Crystal record: Co2Pd3 (R-3m)

The starting structure is a calculated one from the Alexandria database (agm005529809).

Structure relaxed by r2SCAN in our DFT code. Also run on that structure: N12 (VASP). Relaxed separately: PBEsol (our DFT code) and the machine-learned potential SevenNet-l3i5.

Computing times, on virtual CPUs of a shared AMD EPYC server
Method | k-points | One run
r2SCAN (our DFT code) | 16×16×16 | 90 s on 6 CPUs
r2SCAN (VASP) | 16×16×16 | not given
PBEsol (our DFT code) | 16×16×16 | 88 s on 2 CPUs
N12 (VASP) | 16×16×16 | not given
SevenNet-l3i5 | n/a | under 1 s on 1 CPU
PBEsol+DMFT (w2dynamics) | 14×14×14 | not given
One run is the wall time to compute the 5-atom cell from scratch, at fixed geometry with those k-points, plus any analysis of its bands, orbitals and charges, which differs between methods. DMFT's k-points and times are for primitive cells, which can have fewer atoms, and one run covers its bands and all the iterations of its loop.

r2SCAN tends to overstate a metal's moments. N12 is a nonseparable gradient functional of the Minnesota family, fitted to molecules and solids. The density of states is a broadened average over interpolated bands, and can be 20% or more from the value at the Fermi level itself. Bulk Co2Pd3 was computed with parallel spins. At its relaxed geometry under PBEsol, the lower of two antiparallel starts ends within 15 meV per magnetic atom, so the true order is left open.

Property | r2SCAN | PBEsol | SevenNet-l3i5 | N12
Formation energy (eV/atom) | 0.034 | 0.062 | 0.019 | n/a
Spin moment per atom (μB) | 0.99 | 0.88 | n/a | 0.85
Volume per atom (Å³) | 13.50 | 13.10 | 13.80 | n/a
Bulk modulus (GPa) | n/a | 213 | 158 | n/a
Density of states at E_F (states/eV per atom) | 0.93 | 1.17 | n/a | 1.26
Shear modulus (GPa) | n/a | 84 | 61 | n/a
Debye temperature from elasticity (K) | n/a | 390 | 334 | n/a

It has no band gap in r2SCAN, and the states at the Fermi level are mainly Pd d and Co d. Dynamical mean-field theory (PBEsol+DMFT in w2dynamics; U = 7.3 eV and J = 0.88 eV on Co d; U = 5.1 eV and J = 0.7 eV on Pd d) describes the paramagnet at 600 K. Such results depend on U and J. The paramagnet is a metal whose quasiparticles are damped, so its mass enhancement is rough. It has a mass enhancement of 3.1 and unscreened d moments of up to 1.5 μB.

At 0 K, PBEsol finds no imaginary vibration at the zone centre. In r2SCAN it is unstable against its elements.

The crystal is trigonal (R-3m). Its primitive cell in JSON:
{"lattice_angstrom": [[-2.6932, 0.0, 0.0], [1.3466, -2.3323, 0.0], [1.3466, 0.7774, 10.7482]], "species": ["Co", "Co", "Pd", "Pd", "Pd"], "fractional": [[0.3919, 0.1959, 0.5878], [0.6081, 0.8041, 0.4122], [0.0, 0.0, 0.0], [0.812, 0.406, 0.218], [0.188, 0.594, 0.782]]}